Crystal record: Li6CS (P-6m2)

This crystal was derived from Na6CSe (P-6m2; itself made from Na3Sb by substitution) by replacing Se by S, then replacing Na by Li.

Method
VASP relaxed the cell in PBEsol, with PBE PAW potentials (Li_sv, C, S), a 520 eV cutoff, Gaussian smearing of 0.1 eV. A copy was also relaxed with the machine-learned potential SevenNet-l3i5.

Computing times, on virtual CPUs of a shared server
Method | k-points | One run
PBEsol (VASP) | 11×11×5 | 41 s on 1 CPU
SevenNet-l3i5 | n/a | under 1 s on 1 CPU
One run is the wall time to compute the 8-atom cell from scratch, at fixed geometry with those k-points, plus any analysis of its bands, orbitals and charges, which differs between methods.

A machine-learned potential finds that this structure, once disturbed, distorts and gains at least 12 meV per atom. The density of states is a broadened average over interpolated bands, and can be 20% or more from the value at the Fermi level itself. The formation energy's elemental references include diamond-cubic C and the S8 molecule.

Properties
Formation energy (eV/atom): PBEsol gives −0.285, SevenNet-l3i5 gives −0.336
Volume per atom (Å³): PBEsol gives 11.94, SevenNet-l3i5 gives 12.82
Bulk modulus (GPa): SevenNet-l3i5 gives 41
Density of states at E_F (states/eV per atom): PBEsol gives 0.11

It has no band gap in PBEsol, and the states at the Fermi level are mainly C p and Li p.

Stability
At 0 K, SevenNet-l3i5 finds it unstable, with imaginary vibration in a supercell of 32 atoms (down to 85i cm⁻¹).

Structure
The crystal is hexagonal (P-6m2). Its primitive cell in POSCAR format:
Li6CS
1.0
3.9382 0 0
-1.9691 3.4106 0
0 0 7.1101
C Li S
1 6 1
Direct
0.6667 0.3333 0.5
0.3333 0.6667 0.6478
0.6667 0.3333 0.2102
0 0 0
0 0 0.5
0.3333 0.6667 0.3522
0.6667 0.3333 0.7898
0.3333 0.6667 0